Orthorhombic Y2MoO6 from first principles

Y2MoO6 was modelled from Bi2WO6 (Aea2) by replacing W by Mo, then replacing Bi by Y.

How was it computed?
PBEsol: plane-wave DFT (GPAW), gave the structure
HSE06: hybrid DFT (VASP), at the PBEsol geometry
PET-OMat-S: machine-learned potential, relaxed for itself

Computing times, on virtual CPUs of a shared Intel Xeon server
Method | k-points | One run
PBEsol (GPAW) | 4×4×4 | 3.2 min on 8 CPUs
r2SCAN (VASP) | 4×4×4 | not given
r2SCANh (VASP) | 2×2×2 | not given
HSE06 (VASP) | 2×2×2 | not given
PET-OMat-S | n/a | under 1 s on 1 CPU
One run is the wall time to compute the 18-atom cell from scratch, at fixed geometry with those k-points, plus any analysis of its bands, orbitals and charges, which differs between methods.

An atom moved by 0.8 Å as the cell relaxed, so its bonds may not be those that it was built with. A machine-learned potential finds that this structure, once disturbed, distorts and gains at least 7 meV per atom.

What does the calculation predict?
Property | Method and value
Band gap (eV) | PBEsol gives 2.34, HSE06 gives 3.60
Formation energy (eV/atom) | PBEsol gives −3.024
Volume per atom (Å³) | PBEsol gives 12.53, PET-OMat-S gives 13.18

In PBEsol the gap is indirect; the valence edge is mainly O p; the conduction edge is mainly Mo d.

What is known of its stability?
At 0 K, PET-OMat-S finds it unstable, with imaginary vibration at the zone centre (down to 45i cm⁻¹).

Where are the atoms?
The crystal is orthorhombic (Ccce). Its primitive cell in POSCAR format:
Y2MoO6
1.0
5.4273 0 0
0 7.6764 2.7076
0 -7.6764 2.7076
O Mo Y
12 2 4
Direct
0.8234 0.7466 0.597
0.1766 0.597 0.7466
0.6766 0.2466 0.097
0.3234 0.097 0.2466
0.7566 0.4935 0.9935
0.2434 0.9935 0.4935
0.7434 0.9935 0.4935
0.2566 0.4935 0.9935
0.8234 0.2404 0.39
0.1766 0.39 0.2404
0.6766 0.7404 0.89
0.3234 0.89 0.7404
0 0.4935 0.4935
0.5 0.9935 0.9935
0 0.1701 0.8168
0 0.8168 0.1701
0.5 0.6701 0.3168
0.5 0.3168 0.6701

Y has 8 O at 2.20 to 2.54 Å; Mo has 4 O at 1.78 Å.